Relaxed structures: HfSiC2

One point defect at a time was put into HfSiC2: C vacancy (site 4 of 6); Si vacancy (site 1 of 3); Si-on-Hf antisite (site 2 of 3). The perfect cell has 36 atoms. Its lattice was held, and the atoms relaxed.

HfSiC2 (P3m1), relaxed in PBEsol (VASP):
{"group": "P3m1", "cell": {"a": 3.289, "c": 16.575}, "sites": [["C", "1a", 0, 0, 0.384], ["C", "1a", 0, 0, 0.8679], ["C", "1b", "1/3", "2/3", 0.0497], ["C", "1b", "1/3", "2/3", 0.6833], ["C", "1c", "2/3", "1/3", 0.235], ["C", "1c", "2/3", "1/3", 0.5344], ["Hf", "1a", 0, 0, 0.998], ["Hf", "1b", "1/3", "2/3", 0.1803], ["Hf", "1b", "1/3", "2/3", 0.8168], ["Si", "1a", 0, 0, 0.499], ["Si", "1c", "2/3", "1/3", 0.3482], ["Si", "1c", "2/3", "1/3", 0.6498]]}

A neutral C vacancy (site 4 of 6) in HfSiC2 (P3m1), 36-atom cell, relaxed in r2SCAN (VASP):
{"group": "P31m", "cell": {"a": 5.721, "c": 16.592}, "sites": [["C", "1a", 0, 0, 0.4664], ["C", "2b", "1/3", "2/3", 0.4663], ["C", "2b", "1/3", "2/3", 0.7678], ["C", "3c", 0, 0.3333, 0.3164], ["C", "3c", 0, 0.3398, 0.9475], ["C", "3c", 0, 0.6645, 0.6176], ["C", "3c", 0, 0.6658, 0.1305], ["Hf", "3c", 0, 0.3182, 0.8196], ["Hf", "3c", 0, 0.3328, 0.1819], ["Hf", "3c", 0, 0.6693, 0.9996], ["Si", "1a", 0, 0, 0.3507], ["Si", "1a", 0, 0, 0.6553], ["Si", "2b", "1/3", "2/3", 0.3507], ["Si", "2b", "1/3", "2/3", 0.6542], ["Si", "3c", 0, 0.667, 0.5022]]}

A neutral C vacancy (site 4 of 6) in HfSiC2 (P3m1), 36-atom cell, relaxed in PBEsol (VASP):
{"group": "P31m", "cell": {"a": 5.696, "c": 16.575}, "sites": [["C", "1a", 0, 0, 0.4665], ["C", "2b", "1/3", "2/3", 0.4666], ["C", "2b", "1/3", "2/3", 0.7675], ["C", "3c", 0, 0.3334, 0.3166], ["C", "3c", 0, 0.3396, 0.9471], ["C", "3c", 0, 0.6653, 0.6179], ["C", "3c", 0, 0.6656, 0.1303], ["Hf", "3c", 0, 0.3196, 0.8199], ["Hf", "3c", 0, 0.3326, 0.1822], ["Hf", "3c", 0, 0.6692, 0.9998], ["Si", "1a", 0, 0, 0.3503], ["Si", "1a", 0, 0, 0.6557], ["Si", "2b", "1/3", "2/3", 0.3504], ["Si", "2b", "1/3", "2/3", 0.6539], ["Si", "3c", 0, 0.6673, 0.5021]]}

A neutral Si vacancy (site 1 of 3) in HfSiC2 (P3m1), 36-atom cell, spin-polarized, relaxed in r2SCAN (VASP):
{"group": "P31m", "cell": {"a": 5.721, "c": 16.592}, "sites": [["C", "1a", 0, 0, 0.4712], ["C", "1a", 0, 0, 0.7741], ["C", "2b", "1/3", "2/3", 0.4628], ["C", "2b", "1/3", "2/3", 0.7655], ["C", "3c", 0, 0.3302, 0.3171], ["C", "3c", 0, 0.3339, 0.9511], ["C", "3c", 0, 0.5887, 0.6104], ["C", "3c", 0, 0.6667, 0.1326], ["Hf", "3c", 0, 0.3329, 0.1828], ["Hf", "3c", 0, 0.3353, 0.8193], ["Hf", "3c", 0, 0.6672, 0.0017], ["Si", "1a", 0, 0, 0.3526], ["Si", "2b", "1/3", "2/3", 0.3492], ["Si", "2b", "1/3", "2/3", 0.6552], ["Si", "3c", 0, 0.6583, 0.5006]]}

A neutral Si vacancy (site 1 of 3) in HfSiC2 (P3m1), 36-atom cell, spin-polarized, relaxed in PBEsol (VASP) (doubtful):
{"group": "P31m", "cell": {"a": 5.696, "c": 16.575}, "sites": [["C", "1a", 0, 0, 0.4708], ["C", "1a", 0, 0, 0.7738], ["C", "2b", "1/3", "2/3", 0.462], ["C", "2b", "1/3", "2/3", 0.766], ["C", "3c", 0, 0.3304, 0.3169], ["C", "3c", 0, 0.334, 0.9519], ["C", "3c", 0, 0.5789, 0.6087], ["C", "3c", 0, 0.6666, 0.1327], ["Hf", "3c", 0, 0.3327, 0.8207], ["Hf", "3c", 0, 0.3329, 0.183], ["Hf", "3c", 0, 0.6674, 0.0025], ["Si", "1a", 0, 0, 0.3522], ["Si", "2b", "1/3", "2/3", 0.348], ["Si", "2b", "1/3", "2/3", 0.6562], ["Si", "3c", 0, 0.6566, 0.4997]]}

A neutral Si-on-Hf antisite (site 2 of 3) in HfSiC2 (P3m1), 36-atom cell, relaxed in r2SCAN (VASP):
{"group": "P31m", "cell": {"a": 5.721, "c": 16.592}, "sites": [["C", "1a", 0, 0, 0.3173], ["C", "1a", 0, 0, 0.9312], ["C", "2b", "1/3", "2/3", 0.3156], ["C", "2b", "1/3", "2/3", 0.9503], ["C", "3c", 0, 0.3299, 0.1289], ["C", "3c", 0, 0.3347, 0.6196], ["C", "3c", 0, 0.6666, 0.4673], ["C", "3c", 0, 0.6902, 0.7707], ["Hf", "1a", 0, 0, 0.1829], ["Hf", "2b", "1/3", "2/3", 0.1801], ["Hf", "2b", "1/3", "2/3", 0.8198], ["Hf", "3c", 0, 0.326, 0.9971], ["Si", "1a", 0, 0, 0.8131], ["Si", "3c", 0, 0.334, 0.5038], ["Si", "3c", 0, 0.6666, 0.3513], ["Si", "3c", 0, 0.6704, 0.6565]]}

A neutral Si-on-Hf antisite (site 2 of 3) in HfSiC2 (P3m1), 36-atom cell, relaxed in PBEsol (VASP):
{"group": "P31m", "cell": {"a": 5.696, "c": 16.575}, "sites": [["C", "1a", 0, 0, 0.3173], ["C", "1a", 0, 0, 0.9308], ["C", "2b", "1/3", "2/3", 0.3156], ["C", "2b", "1/3", "2/3", 0.9508], ["C", "3c", 0, 0.3299, 0.1289], ["C", "3c", 0, 0.3347, 0.6194], ["C", "3c", 0, 0.6666, 0.4672], ["C", "3c", 0, 0.689, 0.7705], ["Hf", "1a", 0, 0, 0.1833], ["Hf", "2b", "1/3", "2/3", 0.1804], ["Hf", "2b", "1/3", "2/3", 0.8206], ["Hf", "3c", 0, 0.3251, 0.9977], ["Si", "1a", 0, 0, 0.8134], ["Si", "3c", 0, 0.3339, 0.5034], ["Si", "3c", 0, 0.6665, 0.3508], ["Si", "3c", 0, 0.6695, 0.6561]]}
